Relaxed structures: ZrMn6Sn6

In ZrMn6Sn6, one Sn atom in 18 (site 2 of 3) was replaced by Cd or In. All runs used one cell of 39 atoms, in which the atoms and the lattice relaxed.

ZrMn6Sn6 (P6/mmm), spin-polarized, relaxed in PBEsol:
{"group": "P6/mmm", "cell": {"a": 5.322, "c": 8.823}, "sites": [["Mn", "6i", 0, 0.5, 0.2474], ["Sn", "2c", "1/3", "2/3", 0], ["Sn", "2d", "1/3", "2/3", 0.5], ["Sn", "2e", 0, 0, 0.3284], ["Zr", "1a", 0, 0, 0]]}

ZrMn6Sn6 (P6/mmm), spin-polarized, relaxed in r2SCAN (doubtful):
{"group": "P6/mmm", "cell": {"a": 5.578, "c": 9.145}, "sites": [["Mn", "6i", 0, 0.5, 0.246], ["Sn", "2c", "1/3", "2/3", 0], ["Sn", "2d", "1/3", "2/3", 0.5], ["Sn", "2e", 0, 0, 0.3292], ["Zr", "1a", 0, 0, 0]]}

Cd substituting for Sn (site 2 of 3) in ZrMn6Sn6 (P6/mmm), 1 in 18, spin-polarized, relaxed in PBEsol:
{"group": "P-62m", "cell": {"a": 9.197, "c": 8.855}, "sites": [["Cd", "1b", 0, 0, 0.5], ["Mn", "6i", 0, 0.8321, 0.2432], ["Mn", "12l", 0.1663, 0.6653, 0.2475], ["Sn", "1a", 0, 0, 0], ["Sn", "2c", "1/3", "2/3", 0], ["Sn", "2d", "1/3", "2/3", 0.5], ["Sn", "3f", 0, 0.665, 0], ["Sn", "3g", 0, 0.6733, 0.5], ["Sn", "6i", 0, 0.3312, 0.3284], ["Zr", "3f", 0, 0.3326, 0]]}

Cd substituting for Sn (site 2 of 3) in ZrMn6Sn6 (P6/mmm), 1 in 18, spin-polarized, relaxed in r2SCAN (doubtful):
{"group": "P-62m", "cell": {"a": 9.674, "c": 9.151}, "sites": [["Cd", "1b", 0, 0, 0.5], ["Mn", "6i", 0, 0.833, 0.2431], ["Mn", "12l", 0.1664, 0.6658, 0.2471], ["Sn", "1a", 0, 0, 0], ["Sn", "2c", "1/3", "2/3", 0], ["Sn", "2d", "1/3", "2/3", 0.5], ["Sn", "3f", 0, 0.6634, 0], ["Sn", "3g", 0, 0.6704, 0.5], ["Sn", "6i", 0, 0.3325, 0.3299], ["Zr", "3f", 0, 0.3321, 0]]}

In substituting for Sn (site 2 of 3) in ZrMn6Sn6 (P6/mmm), 1 in 18, spin-polarized, relaxed in PBEsol:
{"group": "P-62m", "cell": {"a": 9.208, "c": 8.841}, "sites": [["In", "1b", 0, 0, 0.5], ["Mn", "6i", 0, 0.8325, 0.2452], ["Mn", "12l", 0.1664, 0.6658, 0.2474], ["Sn", "1a", 0, 0, 0], ["Sn", "2c", "1/3", "2/3", 0], ["Sn", "2d", "1/3", "2/3", 0.5], ["Sn", "3f", 0, 0.6658, 0], ["Sn", "3g", 0, 0.6695, 0.5], ["Sn", "6i", 0, 0.3321, 0.3283], ["Zr", "3f", 0, 0.333, 0]]}

In substituting for Sn (site 2 of 3) in ZrMn6Sn6 (P6/mmm), 1 in 18, spin-polarized, relaxed in r2SCAN (doubtful):
{"group": "P-62m", "cell": {"a": 9.673, "c": 9.139}, "sites": [["In", "1b", 0, 0, 0.5], ["Mn", "6i", 0, 0.8329, 0.244], ["Mn", "12l", 0.1664, 0.6659, 0.2467], ["Sn", "1a", 0, 0, 0], ["Sn", "2c", "1/3", "2/3", 0], ["Sn", "2d", "1/3", "2/3", 0.5], ["Sn", "3f", 0, 0.6646, 0], ["Sn", "3g", 0, 0.6696, 0.5], ["Sn", "6i", 0, 0.3328, 0.3296], ["Zr", "3f", 0, 0.3325, 0]]}
